Crystal record: Cs2MoOBr5 (I4mm)

Cs2MoOBr5 was modelled from Cs2MoOCl5 (I4mm) by replacing Cl by Br.

How was it computed?
HSE06: hybrid DFT (our DFT code), gave the structure
r2SCAN: meta-GGA DFT (our DFT code), relaxed for itself
CHGNet 0.3.0: machine-learned potential, relaxed for itself

Computing times, on virtual CPUs of a shared Intel Xeon server
Method | k-points | One run
HSE06 (our DFT code) | 3×3×3 | 3.8 min on 2 CPUs
r2SCAN (our DFT code) | 5×5×5 | 3 min on 2 CPUs
r2SCAN (our DFT code, second run) | 5×5×5 | 87 s on 2 CPUs
CHGNet 0.3.0 | n/a | under 1 s on 1 CPU
PBEsol+DMFT (w2dynamics) | 6×6×6 | not given
One run is the wall time to compute the 9-atom cell from scratch, at fixed geometry with those k-points, plus any analysis of its bands, orbitals and charges, which differs between methods. Semilocal runs correct the energies, forces and stresses of HSE06 (our DFT code) for a coarse k-mesh, and a single run's time leaves them out. DMFT's k-points and times are for primitive cells, which can have fewer atoms, and one run covers its bands and all the iterations of its loop.

The formation energy's elemental references include the Br2 molecule. The HSE06 k-mesh is coarse, which can put its gap about 0.05 eV off. Bulk Cs2MoOBr5 was computed with parallel spins. At its relaxed geometry under PBEsol, the lower of two antiparallel starts ends within 15 meV per magnetic atom, so the true order is left open.

Where are the atoms?
The crystal is tetragonal (I4mm). Its primitive cell in POSCAR format:
Cs2MoOBr5
1.0
-3.8709 3.8709 5.4482
3.8709 -3.8709 5.4482
3.8709 3.8709 -5.4482
O Br Mo Cs
1 5 1 2
Direct
0.0777 0.0777 0
0.4816 0.4816 0
0.4824 0.4824 0.4656
0.4824 0.0169 0
0.0169 0.0169 0.5344
0.0169 0.4824 0
0.2297 0.2297 0
0.4991 0.9991 0.5
0.9991 0.4991 0.5

What does the calculation predict?
Method | Band gap (eV) | Formation energy (eV/atom) | Spin moment per atom (μB) | Volume per atom (Å³)
HSE06 | 2.50 | −1.529 | 0.11 | 36.28
r2SCAN | 1.38 | −1.672 | 0.11 | 34.73
CHGNet 0.3.0 | n/a | n/a | n/a | 37.08

Local-orbital LDA in the program CP2K disagrees on the band gap, giving 0.40 eV. PBEsol in our DFT code disagrees on the band gap, giving 0.45 eV. Dynamical mean-field theory (PBEsol+DMFT in w2dynamics; U = 3.7 eV and J = 0.53 eV on Mo d; a static U of 3 eV on Br p and 8 eV on O p) describes the paramagnet at 600 K. Such results depend on U and J, and a gap is typically 0.6 eV off. The paramagnet is an insulator, whose states are 55% Mo d just below the gap and 75% just above. It has a gap of about 0.5 eV and unscreened d moments of up to 0.9 μB.

What is known of its stability?
At 0 K, HSE06 finds no imaginary vibration at the zone centre, though PBEsol in our DFT code finds a vibration that is very soft or unstable.